Monoclinic Nb2CoFeS2 from first principles

This crystal was derived from Nb2CoAlS2 (Pm; itself made from CoSbS by substitution) by replacing Al by Fe.

Method
We optimised the atoms and lattice with plane-wave PBE in GPAW, keeping the symmetry. For comparison we relaxed it with the machine-learned potential PET-OMat-S.

Computing times, on virtual CPUs of a shared server
Method | k-points | One run
PBE (GPAW) | 7×12×9 | 5.3 min on 8 CPUs
PET-OMat-S | n/a | under 1 s on 1 CPU
One run is the wall time to compute the 6-atom cell from scratch, at fixed geometry with those k-points, plus any analysis of its bands, orbitals and charges, which differs between methods.

The density of states is a broadened average over interpolated bands, and can be 20% or more from the value at the Fermi level itself. The formation energy's elemental references include the S8 molecule. The spins were started parallel, and another order may lie lower.

Properties
Formation energy (eV/atom): PBE gives −0.421, PET-OMat-S gives −0.382
Spin moment per atom (μB): PBE gives 0.52
Volume per atom (Å³): PBE gives 15.01, PET-OMat-S gives 15.11
Bulk modulus (GPa): PET-OMat-S gives 136
Density of states at E_F (states/eV per atom): PBE gives 0.87

It has no band gap in PBE, and the states at the Fermi level are mainly Fe d, Nb d and Co d.

Stability
At 0 K, PET-OMat-S finds no imaginary vibration in a supercell of 24 atoms.

Structure
The crystal is monoclinic (Pm). Its primitive cell in fractional coordinates:
a, b, c = 5.949, 3.295, 4.944 Å; α, β, γ = 90°, 68.32°, 90°
Fe 0.713 0.5 0.4633
S 0.4631 0.5 0.1891
S 0.2319 0 0.7762
Co 0.5836 0 0.8361
Nb 0.1034 0 0.3368
Nb 0.9049 0.5 0.9139